Relaxed structures: Co3Pd4Ni3

A uniaxial stress strained Co3Pd4Ni3 along [100]. Positive strain is tensile. Indices refer to the conventional cell of the ordered crystal (Cm). The atoms and the rest of the lattice relaxed, so that the only stress is the imposed one.

Co3Pd4Ni3 (Cm), -0.8% uniaxial strain along [100], spin-polarized, relaxed in PBEsol:
{"group": "Cm", "cell": {"a": 15.687, "b": 2.626, "c": 6.123, "beta": 103.86}, "sites": [["Co", "2a", 0.1134, 0, 0.0196], ["Co", "2a", 0.2132, 0.5, 0.824], ["Co", "2a", 0.3904, 0.5, 0.985], ["Ni", "2a", 0.0175, 0.5, 0.2021], ["Ni", "2a", 0.1785, 0.5, 0.3645], ["Ni", "2a", 0.486, 0, 0.7996], ["Pd", "2a", 0.0885, 0, 0.5865], ["Pd", "2a", 0.2804, 0, 0.1691], ["Pd", "2a", 0.3119, 0, 0.6311], ["Pd", "2a", 0.4202, 0.5, 0.4184]]}

Co3Pd4Ni3 (Cm), -1.6% uniaxial strain along [100], spin-polarized, relaxed in PBEsol:
{"group": "Cm", "cell": {"a": 15.561, "b": 2.63, "c": 6.157, "beta": 103.86}, "sites": [["Co", "2a", 0.1102, 0, 0.016], ["Co", "2a", 0.2861, 0, 0.1728], ["Co", "2a", 0.3869, 0.5, 0.9811], ["Ni", "2a", 0.014, 0.5, 0.2006], ["Ni", "2a", 0.3218, 0, 0.6374], ["Ni", "2a", 0.483, 0, 0.7985], ["Pd", "2a", 0.0795, 0, 0.5812], ["Pd", "2a", 0.1885, 0.5, 0.3696], ["Pd", "2a", 0.2193, 0.5, 0.8298], ["Pd", "2a", 0.4106, 0.5, 0.4129]]}

Co3Pd4Ni3 (Cm), -2.4% uniaxial strain along [100], spin-polarized, relaxed in PBEsol:
{"group": "Cm", "cell": {"a": 15.434, "b": 2.634, "c": 6.191, "beta": 103.83}, "sites": [["Co", "2a", 0.1128, 0, 0.0183], ["Co", "2a", 0.2145, 0.5, 0.8307], ["Co", "2a", 0.3894, 0.5, 0.9828], ["Ni", "2a", 0.0164, 0.5, 0.2007], ["Ni", "2a", 0.1778, 0.5, 0.3604], ["Ni", "2a", 0.486, 0, 0.799], ["Pd", "2a", 0.0905, 0, 0.5876], ["Pd", "2a", 0.2811, 0, 0.1712], ["Pd", "2a", 0.3108, 0, 0.6298], ["Pd", "2a", 0.4207, 0.5, 0.4196]]}

Co3Pd4Ni3 (Cm), -2.4% uniaxial strain along [100], other dimensions held, spin-polarized, relaxed in PBEsol:
{"group": "Cm", "cell": {"a": 15.434, "b": 2.622, "c": 6.081, "beta": 103.5}, "sites": [["Co", "2a", 0.1096, 0, 0.0162], ["Co", "2a", 0.2871, 0, 0.173], ["Co", "2a", 0.3869, 0.5, 0.9806], ["Ni", "2a", 0.0138, 0.5, 0.2013], ["Ni", "2a", 0.3214, 0, 0.6372], ["Ni", "2a", 0.483, 0, 0.7978], ["Pd", "2a", 0.0798, 0, 0.5804], ["Pd", "2a", 0.1888, 0.5, 0.3689], ["Pd", "2a", 0.2189, 0.5, 0.8306], ["Pd", "2a", 0.4108, 0.5, 0.4141]]}
